Computed properties of Y2Zr2BiSb (Cmcm)

Y2Zr2BiSb was derived from YZrSb (I4/mmm) by replacing 50% of the Sb by Bi in an ordered pattern.

We optimised the atoms and lattice with plane-wave r2SCAN in VASP, keeping the symmetry. For comparison we relaxed it with PBEsol (VASP) and the machine-learned potential PET-OMat-S.

Computing times, on virtual CPUs of a shared AMD EPYC server
Method | k-points | One run
r2SCAN (VASP) | 6×6×6 | 3.6 min on 16 CPUs
PBEsol (VASP) | 6×6×6 | 3.7 min on 8 CPUs
PET-OMat-S | n/a | under 1 s on 1 CPU
One run is the wall time to compute the 12-atom cell from scratch, at fixed geometry with those k-points, plus any analysis of its bands, orbitals and charges, which differs between methods.

The density of states is a broadened average over interpolated bands, and can be 20% or more from the value at the Fermi level itself.

Method | Formation energy (eV/atom) | Volume per atom (Å³) | Bulk modulus (GPa) | Density of states within 0.4 eV of E_F (states/eV per atom)
r2SCAN | −0.820 | 25.98 | n/a | 0.90
PBEsol | −0.767 | 24.95 | n/a | 0.89
PET-OMat-S | −0.697 | 26.01 | 76 | n/a

It has no band gap in r2SCAN, and the states at the Fermi level are mainly Zr d and Y d.

At 0 K, PET-OMat-S finds no imaginary vibration in a supercell of 48 atoms.

The crystal is orthorhombic, Cmcm (No. 63), with a = 6.088 Å, b = 16.817 Å, c = 6.089 Å. Its sites are Y 4c (0, 0.0751, 3/4), 4c (0, 0.5722, 1/4); Zr 8d (1/4, 1/4, 0); Bi 4c (0, 0.1154, 1/4); Sb 4c (0, 0.3820, 1/4).